Relaxed structures: Sc3Ni2Zn

In Sc3Ni2Zn, every Zn atom was replaced by Cd or Hg. Each began in the structure of Sc3Ni2Zn, and the atoms and the lattice relaxed within its symmetry.

Sc3Ni2Zn (P4/mmm), relaxed in rMS-RPBEl (VASP):
{"group": "P4/mmm", "cell": {"a": 3.236, "c": 9.691}, "sites": [["Ni", "2h", 0.5, 0.5, 0.161], ["Sc", "1a", 0, 0, 0], ["Sc", "2g", 0, 0, 0.3202], ["Zn", "1d", 0.5, 0.5, 0.5]]}

Sc3Ni2Cd (P4/mmm), relaxed in PBEsol (our DFT code):
{"group": "P4/mmm", "cell": {"a": 3.148, "c": 10.393}, "sites": [["Cd", "1d", 0.5, 0.5, 0.5], ["Ni", "2h", 0.5, 0.5, 0.1524], ["Sc", "1a", 0, 0, 0], ["Sc", "2g", 0, 0, 0.297]]}

Sc3Ni2Cd (P4/mmm), relaxed in rMS-RPBEl (VASP):
{"group": "P4/mmm", "cell": {"a": 3.202, "c": 10.518}, "sites": [["Cd", "1d", 0.5, 0.5, 0.5], ["Ni", "2h", 0.5, 0.5, 0.1529], ["Sc", "1a", 0, 0, 0], ["Sc", "2g", 0, 0, 0.2983]]}

Sc3Ni2Cd (P4/mmm), relaxed in r2SCAN (our DFT code):
{"group": "P4/mmm", "cell": {"a": 3.173, "c": 10.497}, "sites": [["Cd", "1d", 0.5, 0.5, 0.5], ["Ni", "2h", 0.5, 0.5, 0.152], ["Sc", "1a", 0, 0, 0], ["Sc", "2g", 0, 0, 0.2966]]}

Sc3Ni2Cd (P4/mmm), relaxed in BLYP (SIESTA):
{"group": "P4/mmm", "cell": {"a": 3.225, "c": 10.607}, "sites": [["Cd", "1d", 0.5, 0.5, 0.5], ["Ni", "2h", 0.5, 0.5, 0.1528], ["Sc", "1a", 0, 0, 0], ["Sc", "2g", 0, 0, 0.2942]]}

Sc3Ni2Hg (P4/mmm), relaxed in PBEsol (our DFT code):
{"group": "P4/mmm", "cell": {"a": 3.154, "c": 10.284}, "sites": [["Hg", "1d", 0.5, 0.5, 0.5], ["Ni", "2h", 0.5, 0.5, 0.1536], ["Sc", "1a", 0, 0, 0], ["Sc", "2g", 0, 0, 0.3012]]}

Sc3Ni2Hg (P4/mmm), relaxed in rMS-RPBEl (VASP):
{"group": "P4/mmm", "cell": {"a": 3.204, "c": 10.41}, "sites": [["Hg", "1d", 0.5, 0.5, 0.5], ["Ni", "2h", 0.5, 0.5, 0.1535], ["Sc", "1a", 0, 0, 0], ["Sc", "2g", 0, 0, 0.3025]]}

Sc3Ni2Hg (P4/mmm), relaxed in HSE06 (our DFT code):
{"group": "P4/mmm", "cell": {"a": 3.187, "c": 10.416}, "sites": [["Hg", "1d", 0.5, 0.5, 0.5], ["Ni", "2h", 0.5, 0.5, 0.155], ["Sc", "1a", 0, 0, 0], ["Sc", "2g", 0, 0, 0.2997]]}

Sc3Ni2Hg (P4/mmm), relaxed in BLYP (SIESTA):
{"group": "P4/mmm", "cell": {"a": 3.231, "c": 10.468}, "sites": [["Hg", "1d", 0.5, 0.5, 0.5], ["Ni", "2h", 0.5, 0.5, 0.1529], ["Sc", "1a", 0, 0, 0], ["Sc", "2g", 0, 0, 0.2986]]}

Sc3Ni2Hg (P4/mmm), held on the lattice of Sc3Ni2Zn, relaxed in PBEsol (our DFT code):
{"group": "P4/mmm", "cell": {"a": 3.181, "c": 9.541}, "sites": [["Hg", "1d", 0.5, 0.5, 0.5], ["Ni", "2h", 0.5, 0.5, 0.1559], ["Sc", "1a", 0, 0, 0], ["Sc", "2g", 0, 0, 0.3039]]}

Sc3Ni2Hg (P4/mmm), held on the lattice of Sc3Ni2Zn, relaxed in rMS-RPBEl (VASP):
{"group": "P4/mmm", "cell": {"a": 3.236, "c": 9.69}, "sites": [["Hg", "1d", 0.5, 0.5, 0.5], ["Ni", "2h", 0.5, 0.5, 0.1558], ["Sc", "1a", 0, 0, 0], ["Sc", "2g", 0, 0, 0.3057]]}

Sc3Ni2Hg (P4/mmm), held on the lattice of Sc3Ni2Zn, relaxed in r2SCAN (our DFT code):
{"group": "P4/mmm", "cell": {"a": 3.205, "c": 9.63}, "sites": [["Hg", "1d", 0.5, 0.5, 0.5], ["Ni", "2h", 0.5, 0.5, 0.1557], ["Sc", "1a", 0, 0, 0], ["Sc", "2g", 0, 0, 0.304]]}

Sc3Ni2Hg (P4/mmm), held on the lattice of Sc3Ni2Zn, relaxed in HSE06 (our DFT code):
{"group": "P4/mmm", "cell": {"a": 3.212, "c": 9.734}, "sites": [["Hg", "1d", 0.5, 0.5, 0.5], ["Ni", "2h", 0.5, 0.5, 0.1556], ["Sc", "1a", 0, 0, 0], ["Sc", "2g", 0, 0, 0.3054]]}

Sc3Ni2Hg (P4/mmm), held on the lattice of Sc3Ni2Zn, relaxed in BLYP (SIESTA):
{"group": "P4/mmm", "cell": {"a": 3.238, "c": 9.779}, "sites": [["Hg", "1d", 0.5, 0.5, 0.5], ["Ni", "2h", 0.5, 0.5, 0.1546], ["Sc", "1a", 0, 0, 0], ["Sc", "2g", 0, 0, 0.3023]]}
